Relaxed structures: La6AsP2Se3

One point defect at a time was put into La6AsP2Se3: P-on-Se antisite (site 1 of 2); As interstitial; He interstitial. The perfect cell has 36 atoms. Its lattice was held, and the atoms relaxed.

La6AsP2Se3 (C2/m), relaxed in r2SCAN:
{"group": "C2/m", "cell": {"a": 18.879, "b": 4.305, "c": 8.674, "beta": 103.78}, "sites": [["As", "2a", 0, 0, 0], ["La", "4i", 0.0044, 0.5, 0.2471], ["La", "4i", 0.1655, 0, 0.0951], ["La", "4i", 0.1708, 0, 0.5742], ["P", "4i", 0.1669, 0.5, 0.3337], ["Se", "2c", 0, 0, 0.5], ["Se", "4i", 0.1658, 0.5, 0.8334]]}

La6AsP2Se3 (C2/m), relaxed in PBEsol:
{"group": "C2/m", "cell": {"a": 18.596, "b": 4.247, "c": 8.544, "beta": 103.64}, "sites": [["As", "2a", 0, 0, 0], ["La", "4i", 0.004, 0.5, 0.2481], ["La", "4i", 0.1659, 0, 0.094], ["La", "4i", 0.1702, 0, 0.5752], ["P", "4i", 0.167, 0.5, 0.3337], ["Se", "2c", 0, 0, 0.5], ["Se", "4i", 0.1657, 0.5, 0.8334]]}

A neutral P-on-Se antisite (site 1 of 2) in La6AsP2Se3 (C2/m), 36-atom cell, relaxed in r2SCAN:
{"group": "P-1", "cell": {"a": 9.684, "b": 11.401, "c": 11.437, "alpha": 64.71, "beta": 85.7, "gamma": 65.1}, "sites": [["As", "1c", 0, 0.5, 0], ["As", "2i", 0.3353, 0.1667, 0.3335], ["La", "2i", 0.0057, 0.2407, 0.2519], ["La", "2i", 0.1018, 0.3032, 0.8667], ["La", "2i", 0.1168, 0.8094, 0.3586], ["La", "2i", 0.2122, 0.8619, 0.9796], ["La", "2i", 0.2318, 0.3632, 0.467], ["La", "2i", 0.3266, 0.4195, 0.089], ["La", "2i", 0.3304, 0.9161, 0.5766], ["La", "2i", 0.435, 0.9698, 0.2001], ["La", "2i", 0.455, 0.471, 0.6875], ["P", "1b", 0, 0, 0.5], ["P", "2i", 0.111, 0.0552, 0.1107], ["P", "2i", 0.2216, 0.6122, 0.223], ["P", "2i", 0.4447, 0.7213, 0.4445], ["Se", "2i", 0.1106, 0.5547, 0.6123], ["Se", "2i", 0.224, 0.1106, 0.7224], ["Se", "2i", 0.334, 0.6657, 0.8343], ["Se", "2i", 0.4436, 0.2228, 0.9452]]}

A neutral P-on-Se antisite (site 1 of 2) in La6AsP2Se3 (C2/m), 36-atom cell, relaxed in PBEsol:
{"group": "P-1", "cell": {"a": 9.542, "b": 11.248, "c": 11.271, "alpha": 64.69, "beta": 85.56, "gamma": 65.06}, "sites": [["As", "1c", 0, 0.5, 0], ["As", "2i", 0.3355, 0.1667, 0.3335], ["La", "2i", 0.0051, 0.2414, 0.2517], ["La", "2i", 0.103, 0.303, 0.8658], ["La", "2i", 0.1162, 0.8091, 0.3589], ["La", "2i", 0.2133, 0.8618, 0.9787], ["La", "2i", 0.2306, 0.3634, 0.4678], ["La", "2i", 0.3278, 0.4197, 0.0883], ["La", "2i", 0.3304, 0.9158, 0.5773], ["La", "2i", 0.4363, 0.9697, 0.1992], ["La", "2i", 0.4536, 0.4713, 0.6882], ["P", "1b", 0, 0, 0.5], ["P", "2i", 0.1112, 0.0552, 0.1106], ["P", "2i", 0.2216, 0.6124, 0.223], ["P", "2i", 0.4448, 0.7213, 0.4443], ["Se", "2i", 0.1103, 0.5552, 0.6124], ["Se", "2i", 0.2239, 0.1104, 0.722], ["Se", "2i", 0.3336, 0.666, 0.8341], ["Se", "2i", 0.4435, 0.2231, 0.9454]]}

A neutral As interstitial in La6AsP2Se3 (C2/m), 36-atom cell, relaxed in r2SCAN:
37
Lattice="-2.0671 4.3048 8.4246 -7.3727 2.1524 -8.4263 -9.4397 -6.4571 -0.0018" pbc="T T T"
Se -10.875 -0.033 -7.052
P -14.402 -2.137 -5.68
La -11.517 -2.116 -4.9
Se -8.442 2.162 -4.316
La -14.804 -0.005 -3.657
La -5.413 2.163 -3.655
As -11.972 -4.298 -2.976
P -11.927 0.026 -2.872
La -9.026 4.287 -2.156
La -9.028 0.019 -2.15
Se -15.449 -2.151 -1.462
Se -6.007 0.011 -1.469
La -12.369 2.147 -0.85
La -12.456 -2.018 -0.805
La -3.01 -0.127 -0.816
P -11.022 -4.299 -0.719
As -9.338 -1.987 -0.061
As -9.464 2.153 -0.066
As -9.328 6.295 -0.064
La -6.537 -2.149 0.748
La -15.968 -0.001 0.769
La -6.554 2.151 0.756
Se -12.932 0.042 1.393
Se -3.686 2.138 1.52
La -9.932 -4.307 1.919
La -9.884 -0.002 2.009
La -9.887 4.312 2.004
P -7.017 0.003 2.773
P -7.019 4.286 2.777
La -13.579 -2.178 3.527
La -4.148 -0.015 3.542
Se -10.483 -2.197 4.101
Se -10.484 2.186 4.119
La -7.434 2.147 4.794
P -4.557 2.116 5.551
La -10.905 -0.005 6.199
Se -7.977 -0.012 6.986

A neutral As interstitial in La6AsP2Se3 (C2/m), 36-atom cell, relaxed in PBEsol:
37
Lattice="-2.026 4.247 8.3006 -7.272 2.1235 -8.3136 -9.2979 -6.3704 -0.013" pbc="T T T"
Se -10.725 -0.037 -6.953
P -14.185 -2.116 -5.606
La -11.337 -2.081 -4.84
Se -8.323 2.127 -4.258
La -14.596 -0.005 -3.615
La -5.354 2.132 -3.592
As -11.779 -4.245 -2.898
P -11.757 0.027 -2.838
La -8.892 0.013 -2.14
La -8.893 4.234 -2.148
Se -15.232 -2.118 -1.462
Se -5.929 0.004 -1.456
La -12.298 -1.979 -0.786
La -2.987 -0.136 -0.791
La -12.192 2.121 -0.836
P -10.816 -4.235 -0.711
As -9.225 -1.998 -0.086
As -9.32 2.124 -0.08
As -9.213 6.245 -0.094
La -6.435 -2.13 0.717
La -15.723 0.006 0.725
La -6.446 2.125 0.724
Se -12.743 0.05 1.376
Se -3.607 2.108 1.468
La -9.773 -4.256 1.92
La -9.745 -0.007 1.966
La -9.743 4.263 1.962
P -6.907 0 2.715
P -6.905 4.239 2.726
La -13.358 -2.157 3.451
La -4.073 -0.015 3.478
Se -10.32 -2.171 4.021
Se -10.318 2.163 4.028
La -7.326 2.122 4.712
P -4.487 2.09 5.465
La -10.69 -0.004 6.059
Se -7.836 -0.009 6.873

A neutral He interstitial in La6AsP2Se3 (C2/m), 36-atom cell, relaxed in r2SCAN:
37
Lattice="-2.0671 4.3048 8.4246 -7.3727 2.1524 -8.4263 -9.4397 -6.4571 -0.0018" pbc="T T T"
Se -10.844 0.001 -7.028
P -14.344 -2.151 -5.615
La -11.47 -2.148 -4.849
Se -8.403 2.15 -4.211
La -14.775 0.013 -3.598
La -5.344 2.154 -3.634
P -11.87 -4.302 -2.838
P -11.902 0 -2.814
La -9.002 -4.303 -2.087
La -9.016 -0.004 -2.086
La -9.015 4.306 -2.086
Se -15.436 -2.09 -1.422
Se -5.997 -0.061 -1.425
He -4.531 2.151 -0.991
La -12.342 -2.115 -0.808
La -2.904 -0.037 -0.802
La -12.367 2.151 -0.803
As -9.441 -6.454 -0.004
As -9.44 -2.155 -0.001
As -9.435 2.152 -0.004
La -6.511 -2.157 0.799
La -15.952 0.008 0.797
La -6.537 2.151 0.826
Se -12.912 -0.002 1.398
Se -3.441 2.152 1.464
La -9.855 -4.306 2.09
La -9.867 0.002 2.077
La -9.868 4.305 2.077
P -6.975 0.001 2.8
P -6.978 4.303 2.807
La -13.539 -2.152 3.586
La -4.1 -0.005 3.592
Se -10.471 -2.149 4.21
Se -10.474 2.152 4.207
La -7.406 2.137 4.827
P -4.53 2.151 5.614
Se -8.03 0 7.019

A neutral He interstitial in La6AsP2Se3 (C2/m), 36-atom cell, relaxed in PBEsol:
37
Lattice="-2.026 4.247 8.3006 -7.272 2.1235 -8.3136 -9.2979 -6.3704 -0.013" pbc="T T T"
Se -10.688 0.001 -6.94
P -14.133 -2.122 -5.549
La -11.29 -2.118 -4.801
Se -8.283 2.121 -4.16
La -14.569 0.014 -3.557
La -5.279 2.125 -3.576
P -11.696 -4.243 -2.812
P -11.729 0 -2.788
La -8.859 -4.245 -2.076
La -8.877 -0.004 -2.075
La -8.876 4.249 -2.076
Se -15.208 -2.062 -1.421
Se -5.912 -0.061 -1.414
He -4.465 2.12 -0.983
La -12.168 -2.087 -0.8
La -2.872 -0.035 -0.784
La -12.192 2.123 -0.797
As -9.298 -6.367 -0.015
As -9.297 -2.127 -0.012
As -9.294 2.123 -0.015
La -6.402 -2.13 0.771
La -15.702 0.009 0.76
La -6.427 2.122 0.794
Se -12.714 -0.001 1.365
Se -3.385 2.124 1.437
La -9.726 0.001 2.044
La -9.727 4.247 2.044
La -9.712 -4.248 2.057
P -6.865 0.001 2.749
P -6.869 4.245 2.758
La -13.32 -2.122 3.511
La -4.023 -0.006 3.526
Se -10.309 -2.121 4.137
Se -10.31 2.123 4.135
La -7.3 2.107 4.755
P -4.457 2.122 5.526
Se -7.903 -0.001 6.908
